Relaxed structures: MgZrZn2

Films of MgZrZn2 with (110) faces were cut to different thicknesses. Each has the bulk's composition, and bare surfaces. The in-plane lattice was held at the bulk's, and all atoms relaxed.

MgZrZn2 (P4/mmm), relaxed in PBEsol:
{"group": "P4/mmm", "cell": {"a": 3.107, "c": 7.182}, "sites": [["Mg", "1a", 0, 0, 0], ["Zn", "2h", 0.5, 0.5, 0.2406], ["Zr", "1b", 0, 0, 0.5]]}

MgZrZn2 (P4/mmm), relaxed in r2SCAN+SOC:
{"group": "P4/mmm", "cell": {"a": 3.134, "c": 7.2}, "sites": [["Mg", "1a", 0, 0, 0], ["Zn", "2h", 0.5, 0.5, 0.2388], ["Zr", "1b", 0, 0, 0.5]]}

The (110) surface of MgZrZn2 (P4/mmm), 4.4 Å film, relaxed in r2SCAN:
8
Lattice="7.1973 0 0 0 4.4334 0 0 0 15.1798" pbc="T T F"
Mg 0 2.217 6.073
Zr 3.599 2.217 6.561
Zn 1.611 0 6.701
Zn 5.586 0 6.701
Zn 1.611 2.217 8.479
Zn 5.586 2.217 8.479
Zr 3.599 0 8.619
Mg 0 0 9.106

The (110) surface of MgZrZn2 (P4/mmm), 4.4 Å film, relaxed in PBEsol:
8
Lattice="7.1814 0 0 0 4.3936 0 0 0 15.1798" pbc="T T F"
Mg 0 2.197 6.076
Zr 3.591 2.197 6.572
Zn 1.623 0 6.702
Zn 5.558 0 6.702
Zn 1.623 2.197 8.477
Zn 5.558 2.197 8.477
Zr 3.591 0 8.607
Mg 0 0 9.103

The (110) surface of MgZrZn2 (P4/mmm), 4.4 Å film, relaxed in r2SCAN+SOC:
8
Lattice="7.2014 0 0 0 4.4322 0 0 0 15.1798" pbc="T T F"
Mg 0 2.216 6.076
Zr 3.601 2.216 6.56
Zn 1.613 0 6.702
Zn 5.588 0 6.702
Zn 1.613 2.216 8.478
Zn 5.588 2.216 8.478
Zr 3.601 0 8.62
Mg 0 0 9.104

The (110) surface of MgZrZn2 (P4/mmm), 6.5 Å film, relaxed in r2SCAN:
12
Lattice="7.1973 0 0 0 4.4334 0 0 0 17.3596" pbc="T T F"
Mg 0 2.217 6.278
Zn 1.771 0 6.507
Zn 5.426 0 6.507
Zr 3.599 2.217 6.551
Mg 0 0 8.68
Zr 3.599 0 8.68
Zn 1.642 2.217 8.68
Zn 5.555 2.217 8.68
Zr 3.599 2.217 10.809
Zn 1.771 0 10.852
Zn 5.426 0 10.852
Mg 0 2.217 11.082

The (110) surface of MgZrZn2 (P4/mmm), 6.5 Å film, relaxed in PBEsol:
12
Lattice="7.1814 0 0 0 4.3936 0 0 0 17.3596" pbc="T T F"
Mg 0 2.197 6.277
Zn 1.781 0 6.52
Zn 5.401 0 6.52
Zr 3.591 2.197 6.583
Mg 0 0 8.68
Zr 3.591 0 8.68
Zn 1.642 2.197 8.68
Zn 5.539 2.197 8.68
Zn 1.781 0 10.839
Zn 5.401 0 10.839
Zr 3.591 2.197 10.777
Mg 0 2.197 11.083

The (110) surface of MgZrZn2 (P4/mmm), 6.5 Å film, relaxed in r2SCAN+SOC:
12
Lattice="7.2014 0 0 0 4.4322 0 0 0 17.3596" pbc="T T F"
Mg 0 2.216 6.279
Zn 1.771 0 6.509
Zn 5.43 0 6.509
Zr 3.601 2.216 6.55
Mg 0 0 8.68
Zr 3.601 0 8.68
Zn 1.644 2.216 8.68
Zn 5.558 2.216 8.68
Zr 3.601 2.216 10.81
Zn 1.771 0 10.851
Zn 5.43 0 10.851
Mg 0 2.216 11.081

The (110) surface of MgZrZn2 (P4/mmm), 8.7 Å film, relaxed in r2SCAN:
16
Lattice="7.1973 0 0 0 4.4334 0 0 0 19.5394" pbc="T T F"
Mg 0 2.217 6.176
Zn 1.752 0 6.544
Zn 5.446 0 6.544
Zr 3.599 2.217 6.538
Zn 1.666 2.217 8.541
Zn 5.532 2.217 8.541
Mg 0 0 8.725
Zr 3.599 0 8.707
Mg 0 2.217 10.814
Zr 3.599 2.217 10.832
Zn 1.666 0 10.998
Zn 5.532 0 10.998
Zr 3.599 0 13.002
Zn 1.752 2.217 12.996
Zn 5.446 2.217 12.996
Mg 0 0 13.363

The (110) surface of MgZrZn2 (P4/mmm), 8.7 Å film, relaxed in PBEsol:
16
Lattice="7.1814 0 0 0 4.3936 0 0 0 19.5394" pbc="T T F"
Mg 0 2.197 6.199
Zn 1.766 0 6.565
Zn 5.416 0 6.565
Zr 3.591 2.197 6.584
Zn 1.671 2.197 8.574
Zn 5.511 2.197 8.574
Mg 0 0 8.718
Zr 3.591 0 8.721
Mg 0 2.197 10.821
Zr 3.591 2.197 10.818
Zn 1.671 0 10.966
Zn 5.511 0 10.966
Zr 3.591 0 12.955
Zn 1.766 2.197 12.975
Zn 5.416 2.197 12.975
Mg 0 0 13.341

The (110) surface of MgZrZn2 (P4/mmm), 8.7 Å film, relaxed in r2SCAN+SOC:
16
Lattice="7.2014 0 0 0 4.4322 0 0 0 19.5394" pbc="T T F"
Mg 0 2.216 6.179
Zn 1.753 0 6.545
Zn 5.448 0 6.545
Zr 3.601 2.216 6.538
Zn 1.667 2.216 8.542
Zn 5.534 2.216 8.542
Mg 0 0 8.725
Zr 3.601 0 8.707
Mg 0 2.216 10.814
Zr 3.601 2.216 10.832
Zn 1.667 0 10.997
Zn 5.534 0 10.997
Zr 3.601 0 13.002
Zn 1.753 2.216 12.994
Zn 5.448 2.216 12.994
Mg 0 0 13.36

The (110) surface of MgZrZn2 (P4/mmm), 10.9 Å film, relaxed in r2SCAN:
20
Lattice="7.1973 0 0 0 4.4334 0 0 0 21.7192" pbc="T T F"
Mg 0 2.217 6.2
Zn 1.771 0 6.507
Zn 5.426 0 6.507
Zr 3.599 2.217 6.509
Zn 1.682 2.217 8.587
Zn 5.515 2.217 8.587
Mg 0 0 8.669
Zr 3.599 0 8.688
Zn 1.704 0 10.86
Zn 5.493 0 10.86
Mg 0 2.217 10.86
Zr 3.599 2.217 10.86
Zr 3.599 0 13.032
Mg 0 0 13.05
Zn 1.682 2.217 13.132
Zn 5.515 2.217 13.132
Zn 1.771 0 15.213
Zn 5.426 0 15.213
Zr 3.599 2.217 15.211
Mg 0 2.217 15.519

The (110) surface of MgZrZn2 (P4/mmm), 10.9 Å film, relaxed in PBEsol:
20
Lattice="7.1814 0 0 0 4.3936 0 0 0 21.7192" pbc="T T F"
Mg 0 2.197 6.228
Zn 1.783 0 6.543
Zn 5.398 0 6.543
Zr 3.591 2.197 6.559
Zn 1.689 2.197 8.617
Zn 5.492 2.197 8.617
Mg 0 0 8.681
Zr 3.591 0 8.712
Zn 1.709 0 10.86
Zn 5.472 0 10.86
Mg 0 2.197 10.86
Zr 3.591 2.197 10.86
Mg 0 0 13.038
Zr 3.591 0 13.007
Zn 1.689 2.197 13.102
Zn 5.492 2.197 13.102
Zn 1.783 0 15.176
Zn 5.398 0 15.176
Zr 3.591 2.197 15.16
Mg 0 2.197 15.491

The (110) surface of MgZrZn2 (P4/mmm), 10.9 Å film, relaxed in r2SCAN+SOC:
20
Lattice="7.2014 0 0 0 4.4322 0 0 0 21.7192" pbc="T T F"
Mg 0 2.216 6.201
Zn 1.771 0 6.509
Zn 5.43 0 6.509
Zr 3.601 2.216 6.508
Zn 1.684 2.216 8.587
Zn 5.517 2.216 8.587
Mg 0 0 8.669
Zr 3.601 0 8.688
Zn 1.706 0 10.86
Zn 5.496 0 10.86
Mg 0 2.216 10.86
Zr 3.601 2.216 10.86
Mg 0 0 13.05
Zr 3.601 0 13.031
Zn 1.684 2.216 13.133
Zn 5.517 2.216 13.133
Zn 1.771 0 15.21
Zn 5.43 0 15.21
Zr 3.601 2.216 15.211
Mg 0 2.216 15.518
